Crystal record: CsDyMnSe3 (Cmcm)

The starting structure is that of CsHoZnSe3 (Cmcm), with Ho replaced by Dy, and Zn replaced by Mn.

Method
VASP relaxed the atoms and the lattice in PBE, with PBE PAW potentials (Mn_pv, Se, Cs_sv, Dy_3), a 520 eV cutoff, Gaussian smearing of 0.05 eV and 3×3×2 k-points along the computed cell's own vectors. The spins are collinear and spin–orbit coupling is left out, so no moment has an orbital part. An atom's moment is the part within a sphere round it, so the atoms' moments needn't add up to the cell's. In a test, such moments on V to Ni lay typically 0.2 to 0.4 μB from measured ordered moments. In a test, a search of spin orders like the one below ended with antiparallel spins for three in four known antiferromagnets, and with parallel ones for seven in eight ferromagnets.

Computing times, on virtual CPUs of a shared Intel Xeon server
Method | k-points | Work | Runs | Total CPU time
PBE (VASP) | 3×3×2 | 1 cell of 24 atoms, relaxed | 8 | 8.3 h
A total includes any relaxation, mostly from another method's geometry, and further runs for band edges, spin states, other properties or references, whose cells and meshes can differ.

The 4f electrons of Dy are frozen in the core, as in Dy³⁺, so no computed moment includes theirs. By Hund's rules the free ion has 10 μB, from spin and orbit together, and a crystal's field can lower that. The PBE formation energy is against the pure elements, each relaxed by the same method. It includes the fitted corrections of Wang et al. (2021) that the Materials Project uses: −0.472 eV for each Se. In a test on known compounds, such values lay typically 0.05 eV per atom from measured enthalpies, and over 0.18 in one case of ten. It doesn't show whether the crystal is stable against other compounds.

Results
Property | Method and value
Net spin moment of the 24-atom cell, without the 4f electrons of Dy | PBE gives 0.00 μB
Formation energy | PBE gives −1.590 eV/atom
Volume | PBE gives 31.60 Å³ per atom

In PBE the state given has antiparallel spins that cancel, and a gap at the computed k-points. Its spins started with sizes of 5 μB on Mn. The cell was doubled to hold this order. The crystal was first relaxed from a start with parallel spins, and two other patterns of signs were then tried at that geometry. The lower lay 77 meV per atom of Mn below the first state, so it was relaxed in its turn and is the one given. The first had parallel spins, with a net moment of 20.00 μB for this cell. An order that wasn't tried may lie lower. The relaxation kept the symmetry of the atoms and their starting spins. Any distortions of under 0.02 Å were then averaged out.

Structure
The crystal is orthorhombic (Cmcm). Its 24-atom cell in JSON:
{"lattice_angstrom": [[2.107, -8.1235, 0.0], [8.428, 0.0, 0.0], [0.0, 0.0, 11.0762]], "species": ["Mn", "Mn", "Mn", "Mn", "Se", "Se", "Se", "Se", "Se", "Se", "Se", "Se", "Se", "Se", "Se", "Se", "Cs", "Cs", "Cs", "Cs", "Dy", "Dy", "Dy", "Dy"], "fractional": [[0.0688, 0.7328, 0.25], [0.9312, 0.7672, 0.75], [0.0688, 0.2328, 0.25], [0.9312, 0.2672, 0.75], [0.23, 0.6925, 0.4408], [0.77, 0.8075, 0.5592], [0.77, 0.8075, 0.9408], [0.23, 0.6925, 0.0592], [0.8907, 0.5273, 0.25], [0.1093, 0.9727, 0.75], [0.23, 0.1925, 0.4408], [0.77, 0.3075, 0.5592], [0.77, 0.3075, 0.9408], [0.23, 0.1925, 0.0592], [0.8907, 0.0273, 0.25], [0.1093, 0.4727, 0.75], [0.5139, 0.8715, 0.25], [0.4861, 0.6285, 0.75], [0.5139, 0.3715, 0.25], [0.4861, 0.1285, 0.75], [0.0, 0.0, 0.5], [0.0, 0.0, 0.0], [0.0, 0.5, 0.5], [0.0, 0.5, 0.0]]}

Spin moments in μB, without the 4f electrons of Dy, in the same order of atoms:
PBE: 4.05 −4.05 −4.05 4.05 0.04 −0.04 −0.04 0.04 0.00 0.00 −0.04 0.04 0.04 −0.04 0.00 0.00 0.00 0.00 0.00 0.00 0.00 0.00 0.00 0.00